Relaxed structures: Sb4Se3Te3

Biaxial strain was applied to Sb4Se3Te3 in the (010) plane. Positive strain is tensile. Indices refer to the conventional cell of the ordered crystal (Pmn21). The atoms and the rest of the lattice relaxed, so that the only stress is the imposed one.

Sb4Se3Te3 (Pmn21), -1% biaxial strain in the (010) plane, relaxed in PBE+D3(BJ) (VASP):
{"group": "Pmn2_1", "cell": {"a": 4.073, "b": 12.23, "c": 11.465}, "sites": [["Sb", "2a", 0, 0.2329, 0.1671], ["Sb", "2a", 0, 0.4003, 0.5326], ["Sb", "2a", 0, 0.7285, 0.3413], ["Sb", "2a", 0, 0.9037, 0.9578], ["Se", "2a", 0, 0.3781, 0.9529], ["Se", "2a", 0, 0.7057, 0.8642], ["Se", "2a", 0, 0.8713, 0.551], ["Te", "2a", 0, 0.021, 0.2891], ["Te", "2a", 0, 0.191, 0.642], ["Te", "2a", 0, 0.5242, 0.2019]]}

Sb4Se3Te3 (Pmn21), -0.5% biaxial strain in the (010) plane, relaxed in PBE+D3(BJ) (VASP):
{"group": "Pmn2_1", "cell": {"a": 4.093, "b": 12.165, "c": 11.523}, "sites": [["Sb", "2a", 0, 0.2335, 0.167], ["Sb", "2a", 0, 0.4005, 0.5325], ["Sb", "2a", 0, 0.729, 0.341], ["Sb", "2a", 0, 0.9034, 0.9578], ["Se", "2a", 0, 0.3777, 0.9516], ["Se", "2a", 0, 0.7045, 0.8648], ["Se", "2a", 0, 0.8707, 0.5522], ["Te", "2a", 0, 0.0214, 0.2902], ["Te", "2a", 0, 0.1903, 0.6417], ["Te", "2a", 0, 0.5243, 0.201]]}

Sb4Se3Te3 (Pmn21), +0.5% biaxial strain in the (010) plane, relaxed in PBE+D3(BJ) (VASP):
{"group": "Pmn2_1", "cell": {"a": 4.134, "b": 12.046, "c": 11.639}, "sites": [["Sb", "2a", 0, 0.2345, 0.1666], ["Sb", "2a", 0, 0.4006, 0.5323], ["Sb", "2a", 0, 0.7298, 0.3403], ["Sb", "2a", 0, 0.9026, 0.9579], ["Se", "2a", 0, 0.3768, 0.9493], ["Se", "2a", 0, 0.7023, 0.866], ["Se", "2a", 0, 0.8696, 0.5545], ["Te", "2a", 0, 0.0221, 0.2924], ["Te", "2a", 0, 0.189, 0.6412], ["Te", "2a", 0, 0.5247, 0.1993]]}

Sb4Se3Te3 (Pmn21), +1% biaxial strain in the (010) plane, relaxed in PBE+D3(BJ) (VASP):
{"group": "Pmn2_1", "cell": {"a": 4.155, "b": 11.99, "c": 11.697}, "sites": [["Sb", "2a", 0, 0.2349, 0.1663], ["Sb", "2a", 0, 0.4006, 0.5322], ["Sb", "2a", 0, 0.73, 0.3399], ["Sb", "2a", 0, 0.9024, 0.9581], ["Se", "2a", 0, 0.3763, 0.9482], ["Se", "2a", 0, 0.7013, 0.8668], ["Se", "2a", 0, 0.8691, 0.5556], ["Te", "2a", 0, 0.0224, 0.2935], ["Te", "2a", 0, 0.1882, 0.6409], ["Te", "2a", 0, 0.5249, 0.1984]]}

Sb4Se3Te3 (Pmn21), +1% biaxial strain in the (010) plane, other dimensions held, relaxed in PBE+D3(BJ) (VASP):
{"group": "Pmn2_1", "cell": {"a": 4.155, "b": 12.105, "c": 11.697}, "sites": [["Sb", "2a", 0, 0.2333, 0.1664], ["Sb", "2a", 0, 0.399, 0.5324], ["Sb", "2a", 0, 0.7283, 0.34], ["Sb", "2a", 0, 0.9015, 0.958], ["Se", "2a", 0, 0.3763, 0.9491], ["Se", "2a", 0, 0.7025, 0.8666], ["Se", "2a", 0, 0.8689, 0.5547], ["Te", "2a", 0, 0.023, 0.2935], ["Te", "2a", 0, 0.1887, 0.6413], ["Te", "2a", 0, 0.5255, 0.198]]}
